Relaxed structures: TaNb3N4

Films of TaNb3N4 with (11-20) faces were cut to different thicknesses. Each has the bulk's composition, and bare surfaces. The in-plane lattice was held at the bulk's, and all atoms relaxed.

The (11-20) surface of TaNb3N4 (P-6m2), 4.4 Å film, relaxed in PBEsol (VASP):
24
Lattice="11.0406 0 0 0 5.1178 0 0 0 15.9548" pbc="T T F"
N 1.384 4.264 6.51
N 4.148 4.261 6.545
N 6.892 4.261 6.545
N 9.656 4.264 6.51
Nb 2.758 0.586 6.638
Nb 8.283 0.586 6.638
Ta 5.52 2.828 6.623
Nb 0 2.83 6.65
Nb 0 0.131 7.977
Ta 5.52 0.138 7.977
N 1.4 1.68 7.977
N 4.17 1.739 7.977
N 6.87 1.739 7.977
N 9.641 1.68 7.977
Nb 2.743 3.274 7.977
Nb 8.298 3.274 7.977
Nb 2.758 0.586 9.317
Nb 8.283 0.586 9.317
Nb 0 2.83 9.304
Ta 5.52 2.828 9.332
N 1.384 4.264 9.445
N 4.148 4.261 9.41
N 6.892 4.261 9.41
N 9.656 4.264 9.445

The (11-20) surface of TaNb3N4 (P-6m2), 5.9 Å film, relaxed in PBEsol (VASP):
32
Lattice="11.0406 0 0 0 5.1178 0 0 0 17.4321" pbc="T T F"
N 1.382 4.261 6.528
N 9.659 4.261 6.528
Nb 2.74 0.606 6.617
Nb 8.3 0.606 6.617
Nb 0 2.807 6.624
Ta 5.52 2.823 6.623
N 4.14 4.258 6.552
N 6.9 4.258 6.552
Nb 0 0.082 7.947
Ta 5.52 0.104 7.945
N 1.386 1.688 7.944
N 4.154 1.724 7.942
N 6.887 1.724 7.942
N 9.655 1.688 7.944
Nb 2.746 3.32 7.95
Nb 8.295 3.32 7.95
Nb 2.746 0.761 9.483
Nb 8.295 0.761 9.483
Nb 0 2.641 9.485
Ta 5.52 2.663 9.487
N 1.386 4.247 9.488
N 9.655 4.247 9.488
N 4.154 4.283 9.49
N 6.887 4.283 9.49
Nb 0 0.248 10.808
Ta 5.52 0.264 10.809
Nb 2.74 3.165 10.815
Nb 8.3 3.165 10.815
N 1.382 1.702 10.904
N 4.14 1.7 10.88
N 6.9 1.7 10.88
N 9.659 1.702 10.904

The (11-20) surface of TaNb3N4 (P-6m2), 7.4 Å film, relaxed in PBEsol (VASP):
40
Lattice="11.0406 0 0 0 5.1178 0 0 0 18.9095" pbc="T T F"
N 1.381 4.264 6.515
N 4.141 4.255 6.533
N 6.899 4.255 6.533
N 9.66 4.264 6.515
Nb 2.739 0.615 6.602
Nb 8.301 0.615 6.602
Nb 0 2.796 6.604
Ta 5.52 2.812 6.604
Nb 0 0.068 7.944
Ta 5.52 0.077 7.948
Nb 2.743 3.336 7.944
Nb 8.297 3.336 7.944
N 1.38 1.696 7.961
N 4.148 1.716 7.963
N 6.892 1.716 7.963
N 9.661 1.696 7.961
Nb 2.754 0.828 9.455
Nb 8.287 0.828 9.455
Nb 0 2.579 9.455
Ta 5.52 2.598 9.455
N 1.384 4.257 9.455
N 4.159 4.281 9.455
N 6.882 4.281 9.455
N 9.656 4.257 9.455
N 1.38 1.696 10.949
N 4.148 1.716 10.947
N 6.892 1.716 10.947
N 9.661 1.696 10.949
Nb 0 0.068 10.966
Ta 5.52 0.077 10.961
Nb 2.743 3.336 10.965
Nb 8.297 3.336 10.965
Nb 2.739 0.615 12.308
Nb 8.301 0.615 12.308
Nb 0 2.796 12.306
Ta 5.52 2.812 12.306
N 1.381 4.264 12.395
N 4.141 4.255 12.376
N 6.899 4.255 12.376
N 9.66 4.264 12.395
